Relaxed structures: InP

Films of InP with (110) faces were cut to different thicknesses. Each has the bulk's composition, and bare surfaces. The in-plane lattice was held at the bulk's, and all atoms relaxed.

The (110) surface of InP (Fm-3m), 3.9 Å film, relaxed in PBEsol (GPAW):
4
Lattice="3.8541 0 0 0 5.4505 0 0 0 14.9302" pbc="T T F"
P 1.927 0 6.379
In 1.927 2.725 6.911
In 0 0 8.019
P 0 2.725 8.551

The (110) surface of InP (Fm-3m), 5.8 Å film, relaxed in PBEsol (GPAW):
6
Lattice="3.8541 0 0 0 5.4505 0 0 0 16.8604" pbc="T T F"
P 1.927 0 6.543
In 1.927 2.725 6.598
In 0 0 8.43
P 0 2.725 8.43
P 1.927 0 10.318
In 1.927 2.725 10.262

The (110) surface of InP (Fm-3m), 7.7 Å film, relaxed in PBEsol (GPAW):
8
Lattice="3.8541 0 0 0 5.4505 0 0 0 18.7907" pbc="T T F"
P 1.927 0 6.451
In 1.927 2.725 6.703
In 0 0 8.215
P 0 2.725 8.478
P 1.927 0 10.313
In 1.927 2.725 10.576
In 0 0 12.088
P 0 2.725 12.34

The (110) surface of InP (Fm-3m), 9.7 Å film, relaxed in PBEsol (GPAW):
10
Lattice="3.8541 0 0 0 5.4505 0 0 0 20.7209" pbc="T T F"
P 1.927 0 6.552
In 1.927 2.725 6.65
In 0 0 8.35
P 0 2.725 8.466
P 1.927 0 10.36
In 1.927 2.725 10.36
P 0 2.725 12.255
In 0 0 12.371
In 1.927 2.725 14.07
P 1.927 0 14.168
